Relaxed structures: Ga3AlO6

The amount of Ge in Ga3AlO6 was varied, by putting it in place of one Ga atom (site 2 of 3) in cells of 70, 40 and 20 atoms. In each cell the atoms and the lattice relaxed.

Ge substituting for Ga (site 2 of 3) in Ga3AlO6 (R3), 4.76% Ge, relaxed in r2SCAN:
{"group": "R3", "cell": {"a": 13.079, "c": 13.351}, "sites": [["Al", "3a", 0, 0, 0.1496], ["Al", "9b", 0.0474, 0.2385, 0.8165], ["Al", "9b", 0.1423, 0.7137, 0.1489], ["Ga", "3a", 0, 0, 0.3586], ["Ga", "3a", 0, 0, 0.8597], ["Ga", "9b", 0.0471, 0.2377, 0.3107], ["Ga", "9b", 0.0477, 0.2386, 0.0261], ["Ga", "9b", 0.0486, 0.2389, 0.5208], ["Ga", "9b", 0.141, 0.7149, 0.3588], ["Ga", "9b", 0.1427, 0.714, 0.8548], ["Ga", "9b", 0.1429, 0.7143, 0.6446], ["Ge", "3a", 0, 0, 0.6482], ["O", "9b", 0.0022, 0.6781, 0.0833], ["O", "9b", 0.0062, 0.3244, 0.9141], ["O", "9b", 0.0309, 0.5636, 0.9139], ["O", "9b", 0.037, 0.8957, 0.0833], ["O", "9b", 0.0478, 0.9163, 0.7482], ["O", "9b", 0.0547, 0.5631, 0.5797], ["O", "9b", 0.0565, 0.9028, 0.4166], ["O", "9b", 0.0568, 0.5873, 0.2472], ["O", "9b", 0.1278, 0.0415, 0.2472], ["O", "9b", 0.1323, 0.3723, 0.4166], ["O", "9b", 0.145, 0.3926, 0.0843], ["O", "9b", 0.1469, 0.0595, 0.5824], ["O", "9b", 0.1496, 0.0389, 0.9136], ["O", "9b", 0.1518, 0.3788, 0.7498]]}

Ge substituting for Ga (site 2 of 3) in Ga3AlO6 (R3), 4.76% Ge, relaxed in PBEsol:
{"group": "R3", "cell": {"a": 13.119, "c": 13.361}, "sites": [["Al", "3a", 0, 0, 0.8505], ["Al", "9b", 0.047, 0.8091, 0.5178], ["Al", "9b", 0.1422, 0.4282, 0.8503], ["Ga", "3a", 0, 0, 0.1397], ["Ga", "3a", 0, 0, 0.641], ["Ga", "9b", 0.0474, 0.8093, 0.8115], ["Ga", "9b", 0.0476, 0.8095, 0.0222], ["Ga", "9b", 0.0483, 0.8076, 0.3075], ["Ga", "9b", 0.1425, 0.4281, 0.6402], ["Ga", "9b", 0.1427, 0.429, 0.3561], ["Ga", "9b", 0.143, 0.4277, 0.1456], ["Ge", "3a", 0, 0, 0.3517], ["O", "9b", 0.0117, 0.6688, 0.5835], ["O", "9b", 0.0155, 0.3425, 0.7527], ["O", "9b", 0.0387, 0.4654, 0.9169], ["O", "9b", 0.0388, 0.1498, 0.0865], ["O", "9b", 0.0413, 0.1274, 0.7529], ["O", "9b", 0.0454, 0.4854, 0.5836], ["O", "9b", 0.0595, 0.4784, 0.2492], ["O", "9b", 0.0599, 0.147, 0.4177], ["O", "9b", 0.1312, 0.0835, 0.2518], ["O", "9b", 0.1339, 0.77, 0.4195], ["O", "9b", 0.136, 0.7457, 0.0862], ["O", "9b", 0.1413, 0.1046, 0.9168], ["O", "9b", 0.154, 0.0972, 0.5835], ["O", "9b", 0.1586, 0.7704, 0.7538]]}

Ge substituting for Ga (site 2 of 3) in Ga3AlO6 (R3), 8.33% Ge, relaxed in r2SCAN:
{"group": "R3", "cell": {"a": 9.9, "c": 13.384}, "sites": [["Al", "3a", 0, 0, 0.1503], ["Al", "9b", 0.1664, 0.833, 0.4827], ["Ga", "3a", 0, 0, 0.3587], ["Ga", "3a", 0, 0, 0.855], ["Ga", "9b", 0.0025, 0.5003, 0.8535], ["Ga", "9b", 0.1665, 0.8327, 0.9774], ["Ga", "9b", 0.1676, 0.3359, 0.6924], ["Ge", "3a", 0, 0, 0.6415], ["O", "9b", 0.0146, 0.6747, 0.0826], ["O", "9b", 0.0163, 0.1748, 0.0838], ["O", "9b", 0.0173, 0.8306, 0.5794], ["O", "9b", 0.0179, 0.3343, 0.5818], ["O", "9b", 0.1501, 0.1476, 0.2473], ["O", "9b", 0.16, 0.0045, 0.7526], ["O", "9b", 0.1601, 0.485, 0.0838], ["O", "9b", 0.1652, 0.683, 0.581]]}

Ge substituting for Ga (site 2 of 3) in Ga3AlO6 (R3), 8.33% Ge, relaxed in PBEsol:
{"group": "R3", "cell": {"a": 9.933, "c": 13.386}, "sites": [["Al", "3a", 0, 0, 0.1501], ["Al", "9b", 0.1665, 0.8331, 0.4825], ["Ga", "3a", 0, 0, 0.3593], ["Ga", "3a", 0, 0, 0.8571], ["Ga", "9b", 0.0021, 0.5002, 0.8539], ["Ga", "9b", 0.167, 0.8328, 0.9772], ["Ga", "9b", 0.1681, 0.3362, 0.6928], ["Ge", "3a", 0, 0, 0.6436], ["O", "9b", 0.0154, 0.675, 0.0828], ["O", "9b", 0.0166, 0.175, 0.0834], ["O", "9b", 0.0176, 0.8321, 0.5801], ["O", "9b", 0.0189, 0.3349, 0.5811], ["O", "9b", 0.1497, 0.1473, 0.2471], ["O", "9b", 0.1584, 0.0048, 0.7515], ["O", "9b", 0.1597, 0.4845, 0.0835], ["O", "9b", 0.1645, 0.6833, 0.5808]]}

Ge substituting for Ga (site 2 of 3) in Ga3AlO6 (R3), 16.7% Ge, spin-polarized, relaxed in r2SCAN:
20
Lattice="-4.9609 0 0 2.4805 -4.2963 0 0 2.8642 8.9979" pbc="T T T"
Ge -2.48 -1.432 0.402
O 1.461 -2.893 1.191
O -0.706 -1.584 1.191
O -3.236 0.181 1.191
Ga 0 0 2.038
Al 0 -2.864 2.514
O -1.667 -2.988 3.377
O 0.726 -1.359 3.377
O -1.54 0.051 3.377
Ga -2.48 -1.432 4.177
Ga 0 0 4.833
O -0.995 -1.432 5.631
O -3.223 -0.145 5.631
O -0.743 1.577 5.631
Ga -2.48 1.432 6.496
Al -2.48 -1.432 6.932
O 0.834 -1.51 7.798
O -1.725 0.033 7.798
O -4.07 1.477 7.798
Ga 0 0 8.597

Ge substituting for Ga (site 2 of 3) in Ga3AlO6 (R3), 16.7% Ge, spin-polarized, relaxed in PBEsol:
20
Lattice="-4.9822 0 0 2.4911 -4.3147 0 0 2.8765 8.9755" pbc="T T T"
Ge -2.491 -1.438 0.345
O 1.462 -2.906 1.175
O -0.706 -1.596 1.175
O -3.247 0.187 1.175
Ga 0 0 2.006
Al 0 -2.876 2.505
O -1.672 -3.006 3.375
O 0.724 -1.364 3.375
O -1.543 0.055 3.375
Ga -2.491 -1.438 4.15
Ga 0 0 4.81
O -1.005 -1.429 5.631
O -3.242 -0.156 5.631
O -0.735 1.585 5.631
Ga -2.491 1.438 6.441
Al -2.491 -1.438 6.928
O 0.827 -1.543 7.807
O -1.75 0.055 7.807
O -4.059 1.488 7.807
Ga 0 0 8.602
